Relaxed structures: ZrRuSb

Films of ZrRuSb with (110) faces were cut to different thicknesses. Each has the bulk's composition, and bare surfaces. The in-plane lattice was held at the bulk's, and all atoms relaxed.

The (110) surface of ZrRuSb (F-43m), 6.6 Å film, relaxed in r2SCAN:
9
Lattice="6.3144 0 0 0 4.4649 0 0 0 17.4329" pbc="T T F"
Sb 6.279 2.232 6.44
Ru 4.778 0 6.601
Zr 3.155 2.232 6.609
Sb 3.143 0 8.716
Zr 6.231 0 8.716
Ru 1.669 2.232 8.716
Ru 4.778 0 10.832
Zr 3.155 2.232 10.824
Sb 6.279 2.232 10.992

The (110) surface of ZrRuSb (F-43m), 6.6 Å film, relaxed in PBEsol:
9
Lattice="6.2691 0 0 0 4.4329 0 0 0 17.4329" pbc="T T F"
Sb 6.249 2.216 6.462
Ru 4.732 0 6.609
Zr 3.139 2.216 6.616
Sb 3.114 0 8.716
Zr 6.188 0 8.716
Ru 1.641 2.216 8.716
Ru 4.732 0 10.824
Zr 3.139 2.216 10.816
Sb 6.249 2.216 10.971

The (110) surface of ZrRuSb (F-43m), 11.1 Å film, relaxed in r2SCAN:
15
Lattice="6.3144 0 0 0 4.4649 0 0 0 21.8658" pbc="T T F"
Sb 6.256 2.232 6.476
Ru 4.772 0 6.573
Zr 3.194 2.232 6.606
Ru 1.608 2.232 8.599
Zr 6.26 0 8.707
Sb 3.149 0 8.76
Ru 4.742 0 10.933
Sb 0.022 2.232 10.933
Zr 3.165 2.232 10.933
Sb 3.149 0 13.106
Zr 6.26 0 13.159
Ru 1.608 2.232 13.267
Ru 4.772 0 15.293
Zr 3.194 2.232 15.26
Sb 6.256 2.232 15.39

The (110) surface of ZrRuSb (F-43m), 11.1 Å film, relaxed in PBEsol:
15
Lattice="6.2691 0 0 0 4.4329 0 0 0 21.8658" pbc="T T F"
Sb 6.216 2.216 6.51
Ru 4.727 0 6.599
Zr 3.171 2.216 6.63
Ru 1.595 2.216 8.624
Zr 6.22 0 8.72
Sb 3.124 0 8.776
Ru 4.711 0 10.933
Sb 0.026 2.216 10.933
Zr 3.143 2.216 10.933
Sb 3.124 0 13.09
Zr 6.22 0 13.146
Ru 1.595 2.216 13.241
Zr 3.171 2.216 15.236
Ru 4.727 0 15.267
Sb 6.216 2.216 15.356

The (110) surface of ZrRuSb (F-43m), 15.5 Å film, relaxed in r2SCAN:
21
Lattice="6.3144 0 0 0 4.4649 0 0 0 26.2988" pbc="T T F"
Sb 6.253 2.232 6.443
Ru 4.758 0 6.55
Zr 3.189 2.232 6.604
Ru 1.595 2.232 8.566
Sb 3.136 0 8.747
Zr 6.244 0 8.678
Ru 4.75 0 10.903
Sb 0.021 2.232 10.927
Zr 3.172 2.232 10.915
Zr 0.024 0 13.149
Sb 3.184 0 13.149
Ru 1.592 2.232 13.149
Ru 4.75 0 15.396
Sb 0.021 2.232 15.371
Zr 3.172 2.232 15.384
Sb 3.136 0 17.552
Zr 6.244 0 17.621
Ru 1.595 2.232 17.733
Ru 4.758 0 19.749
Zr 3.189 2.232 19.695
Sb 6.253 2.232 19.856

The (110) surface of ZrRuSb (F-43m), 15.5 Å film, relaxed in PBEsol:
21
Lattice="6.2691 0 0 0 4.4329 0 0 0 26.2988" pbc="T T F"
Sb 6.213 2.216 6.494
Ru 4.716 0 6.594
Zr 3.167 2.216 6.643
Ru 1.582 2.216 8.612
Zr 6.204 0 8.71
Sb 3.113 0 8.779
Ru 4.716 0 10.925
Sb 0.024 2.216 10.937
Zr 3.15 2.216 10.933
Zr 0.024 0 13.149
Sb 3.158 0 13.149
Ru 1.579 2.216 13.149
Ru 4.716 0 15.374
Sb 0.024 2.216 15.362
Zr 3.15 2.216 15.366
Sb 3.113 0 17.52
Zr 6.204 0 17.589
Ru 1.582 2.216 17.687
Ru 4.716 0 19.705
Zr 3.167 2.216 19.656
Sb 6.213 2.216 19.805

The (110) surface of ZrRuSb (F-43m), 19.9 Å film, relaxed in r2SCAN:
27
Lattice="6.3144 0 0 0 4.4649 0 0 0 30.7317" pbc="T T F"
Sb 6.241 2.232 6.431
Ru 4.751 0 6.538
Zr 3.175 2.232 6.582
Ru 1.592 2.232 8.551
Sb 3.13 0 8.729
Zr 6.236 0 8.666
Ru 4.745 0 10.889
Sb 0.009 2.232 10.912
Zr 3.166 2.232 10.899
Zr 0.025 0 13.136
Sb 3.178 0 13.134
Ru 1.595 2.232 13.12
Ru 4.76 0 15.366
Sb 0.037 2.232 15.366
Zr 3.182 2.232 15.366
Zr 0.025 0 17.595
Sb 3.178 0 17.598
Ru 1.595 2.232 17.612
Ru 4.745 0 19.842
Sb 0.009 2.232 19.82
Zr 3.166 2.232 19.833
Sb 3.13 0 22.003
Zr 6.236 0 22.066
Ru 1.592 2.232 22.18
Zr 3.175 2.232 24.149
Ru 4.751 0 24.194
Sb 6.241 2.232 24.301

The (110) surface of ZrRuSb (F-43m), 19.9 Å film, relaxed in PBEsol:
27
Lattice="6.2691 0 0 0 4.4329 0 0 0 30.7317" pbc="T T F"
Sb 6.205 2.216 6.497
Ru 4.711 0 6.597
Zr 3.155 2.216 6.637
Ru 1.581 2.216 8.612
Zr 6.199 0 8.713
Sb 3.11 0 8.776
Ru 4.71 0 10.927
Sb 0.012 2.216 10.936
Zr 3.143 2.216 10.932
Zr 0.021 0 13.15
Sb 3.152 0 13.149
Ru 1.581 2.216 13.138
Ru 4.722 0 15.366
Sb 0.032 2.216 15.366
Zr 3.154 2.216 15.366
Zr 0.021 0 17.582
Sb 3.152 0 17.583
Ru 1.581 2.216 17.594
Ru 4.71 0 19.805
Sb 0.012 2.216 19.796
Zr 3.143 2.216 19.799
Sb 3.11 0 21.955
Zr 6.199 0 22.018
Ru 1.581 2.216 22.12
Ru 4.711 0 24.135
Zr 3.155 2.216 24.095
Sb 6.205 2.216 24.234
